Relaxed structures: Ag2CuAl4

One point defect at a time was put into Ag2CuAl4: Al vacancy (next to 5 Ag, 3 Al and 4 Cu); Al vacancy (next to 2 Ag and 10 Al); Ag vacancy (next to 2 Ag, 9 Al and 1 Cu). The perfect cell has 35 atoms. Its lattice was held, and the atoms relaxed.

Ag2CuAl4 (Imm2), relaxed in PBEsol:
{"group": "Imm2", "cell": {"a": 2.797, "b": 3.855, "c": 19.995}, "sites": [["Ag", "2a", 0, 0, 0.5673], ["Ag", "2a", 0, 0, 0.8588], ["Al", "2a", 0, 0, 0.1433], ["Al", "2a", 0, 0, 0.2926], ["Al", "2a", 0, 0, 0.7163], ["Al", "2a", 0, 0, 0.9907], ["Cu", "2a", 0, 0, 0.431]]}

A neutral Al vacancy (next to 5 Ag, 3 Al and 4 Cu) in Ag2CuAl4 (Imm2), 35-atom cell, relaxed in r2SCAN:
34
Lattice="5.6302 -3.8627 0 2.8151 7.7254 0 -4.2226 -1.9313 9.9817" pbc="T T T"
Ag 4.226 -2.011 1.326
Ag 1.395 1.934 1.343
Ag 7.05 1.929 1.343
Ag 4.219 5.874 1.326
Ag 4.223 1.931 1.361
Al 2.8 -0.004 2.827
Al 5.645 3.867 2.827
Al 0 0 2.874
Al 5.62 -0.029 2.86
Al 2.825 3.892 2.86
Al 1.419 -1.938 4.305
Al 4.211 -1.925 4.305
Al 1.417 1.943 4.311
Al 4.223 1.931 4.293
Al 1.399 5.782 4.311
Al 2.779 -3.895 5.822
Al 0 0 5.768
Al 2.851 0.032 5.822
Al 2.831 3.816 5.836
Al -0.016 3.909 5.836
Ag -1.454 -1.887 7.136
Ag 1.38 -1.945 7.117
Ag -1.38 1.945 7.117
Ag 1.454 1.887 7.136
Ag 4.223 1.931 7.591
Cu -0.082 -3.785 8.591
Cu 2.749 -0.118 8.605
Cu 0 0 8.623
Cu -2.749 0.118 8.605
Cu 0.082 3.785 8.591
Al 1.364 -1.99 9.81
Al -1.518 -1.895 9.777
Al 1.518 1.895 9.777
Al -1.364 1.99 9.81

A neutral Al vacancy (next to 5 Ag, 3 Al and 4 Cu) in Ag2CuAl4 (Imm2), 35-atom cell, relaxed in PBEsol:
34
Lattice="5.5943 -3.8551 0 2.7971 7.7102 0 -4.1957 -1.9276 9.9974" pbc="T T T"
Ag 4.196 -1.984 1.309
Ag 1.384 1.94 1.324
Ag 4.196 1.928 1.339
Ag 7.007 1.915 1.324
Ag 4.195 5.839 1.309
Al 0 0 2.807
Al 2.782 -0.007 2.799
Al 5.584 -0.028 2.837
Al 2.807 3.883 2.837
Al 5.609 3.862 2.799
Al 1.409 -1.927 4.315
Al 4.185 -1.928 4.315
Al 1.404 1.936 4.319
Al 4.196 1.928 4.303
Al 1.393 5.774 4.319
Al 0 0 5.808
Al 2.752 -3.896 5.88
Al 2.842 0.041 5.88
Al 2.814 3.801 5.896
Al -0.017 3.909 5.896
Ag 1.372 -1.931 7.136
Ag -1.372 1.931 7.136
Ag -1.443 -1.885 7.16
Ag 1.443 1.885 7.16
Ag 4.196 1.928 7.663
Cu -0.081 -3.763 8.605
Cu 2.746 -0.125 8.615
Cu 0 0 8.626
Cu -2.746 0.125 8.615
Cu 0.081 3.763 8.605
Al 1.346 -1.972 9.819
Al -1.559 -1.889 9.783
Al 1.559 1.889 9.783
Al -1.346 1.972 9.819

A neutral Al vacancy (next to 2 Ag and 10 Al) in Ag2CuAl4 (Imm2), 35-atom cell, relaxed in r2SCAN:
34
Lattice="5.6302 -3.8627 0 2.8151 7.7254 0 -4.2226 -1.9313 9.9817" pbc="T T T"
Ag 4.213 -1.981 1.397
Ag 4.223 1.931 1.403
Ag 7.049 1.866 1.381
Ag 1.397 1.996 1.381
Ag 4.233 5.843 1.397
Al 0 0 2.877
Al 2.832 0.066 2.905
Al 5.589 0.06 2.914
Al 2.856 3.803 2.914
Al 5.613 3.797 2.905
Al 1.411 -1.943 4.305
Al 4.219 -1.919 4.305
Al 1.402 1.95 4.317
Al 1.414 5.776 4.317
Al 2.802 -3.918 5.766
Al 0 0 5.818
Al 2.829 0.055 5.766
Al 2.851 3.81 5.76
Al -0.036 3.915 5.76
Ag -1.397 -1.975 7.145
Ag 1.418 -1.917 7.125
Ag -1.418 1.917 7.125
Ag 4.223 1.931 7.118
Ag 1.397 1.975 7.145
Cu 0.013 -3.865 8.631
Cu -2.814 -0.01 8.606
Cu 0 0 8.611
Cu 2.814 0.01 8.606
Cu -0.013 3.865 8.631
Al -1.406 -1.922 9.812
Al 1.398 -1.933 9.783
Al -1.398 1.933 9.783
Al 1.406 1.922 9.812
Al 4.223 1.931 9.793

A neutral Al vacancy (next to 2 Ag and 10 Al) in Ag2CuAl4 (Imm2), 35-atom cell, relaxed in PBEsol:
34
Lattice="5.5943 -3.8551 0 2.7971 7.7102 0 -4.1957 -1.9276 9.9974" pbc="T T T"
Ag 4.186 -1.971 1.387
Ag 4.196 1.928 1.383
Ag 7.005 1.861 1.356
Ag 1.386 1.994 1.356
Ag 4.206 5.826 1.387
Al 0 0 2.846
Al 2.817 0.074 2.896
Al 5.558 0.065 2.904
Al 2.833 3.79 2.904
Al 5.574 3.781 2.896
Al 1.401 -1.933 4.313
Al 4.193 -1.922 4.313
Al 1.397 1.94 4.332
Al 1.4 5.77 4.332
Al 2.782 -3.914 5.805
Al 2.813 0.059 5.805
Al 2.833 3.8 5.798
Al -0.036 3.91 5.798
Al 0 0 5.873
Ag 1.409 -1.918 7.144
Ag -1.409 1.918 7.144
Ag 4.196 1.928 7.149
Ag -1.386 -1.974 7.172
Ag 1.386 1.974 7.172
Cu 0.013 -3.857 8.638
Cu -2.794 -0.009 8.606
Cu 0 0 8.62
Cu 2.794 0.009 8.606
Cu -0.013 3.857 8.638
Al -1.399 -1.921 9.828
Al 1.39 -1.929 9.792
Al -1.39 1.929 9.792
Al 1.399 1.921 9.828
Al 4.196 1.928 9.804

A neutral Ag vacancy (next to 2 Ag, 9 Al and 1 Cu) in Ag2CuAl4 (Imm2), 35-atom cell, relaxed in r2SCAN:
34
Lattice="5.6302 -3.8627 0 2.8151 7.7254 0 -4.2226 -1.9313 9.9817" pbc="T T T"
Ag 4.258 -1.847 1.357
Ag 1.526 1.911 1.381
Ag 6.919 1.951 1.381
Ag 4.188 5.71 1.357
Al 0 0 2.831
Al 2.831 0.026 2.857
Al 5.607 0.042 2.851
Al 2.838 3.821 2.851
Al 5.615 3.836 2.857
Al 1.412 -1.915 4.292
Al 4.218 -1.948 4.292
Al 1.399 1.95 4.279
Al 4.223 1.931 4.311
Al 1.416 5.776 4.279
Al 2.815 -3.859 5.798
Al 0 0 5.772
Al 2.815 -0.004 5.798
Al 0.005 3.855 5.809
Al 2.81 3.871 5.809
Ag -1.402 -1.919 7.154
Ag 1.411 -1.932 7.163
Ag -1.411 1.932 7.163
Ag 1.402 1.919 7.154
Ag 4.223 1.931 7.154
Cu -0.004 -3.887 8.616
Cu -2.808 0.003 8.646
Cu 2.808 -0.003 8.646
Cu 0.004 3.887 8.616
Cu 0 0 8.664
Al -1.388 -1.902 9.828
Al 1.397 -1.878 9.836
Al -1.397 1.878 9.836
Al 1.388 1.902 9.828
Al 4.223 1.931 9.827

A neutral Ag vacancy (next to 2 Ag, 9 Al and 1 Cu) in Ag2CuAl4 (Imm2), 35-atom cell, relaxed in PBEsol:
34
Lattice="5.5943 -3.8551 0 2.7971 7.7102 0 -4.1957 -1.9276 9.9974" pbc="T T T"
Ag 4.229 -1.848 1.339
Ag 4.162 5.704 1.339
Ag 1.513 1.906 1.359
Ag 6.878 1.949 1.359
Al 0 0 2.809
Al 2.812 0.029 2.83
Al 5.573 0.047 2.821
Al 2.818 3.808 2.821
Al 5.579 3.826 2.83
Al 1.403 -1.91 4.3
Al 4.191 -1.946 4.3
Al 1.385 1.949 4.29
Al 4.196 1.928 4.322
Al 1.412 5.762 4.29
Al 2.799 -3.853 5.846
Al 0 0 5.831
Al 2.795 -0.002 5.846
Al 0.004 3.85 5.861
Al 2.793 3.861 5.861
Ag -1.393 -1.917 7.183
Ag 1.402 -1.932 7.187
Ag -1.402 1.932 7.187
Ag 1.393 1.917 7.183
Ag 4.196 1.928 7.179
Cu -0.005 -3.88 8.626
Cu -2.791 0.005 8.649
Cu 2.791 -0.005 8.649
Cu 0.005 3.88 8.626
Cu 0 0 8.661
Al -1.376 -1.895 9.844
Al 1.387 -1.873 9.849
Al -1.387 1.872 9.849
Al 1.376 1.895 9.844
Al 4.196 1.928 9.835
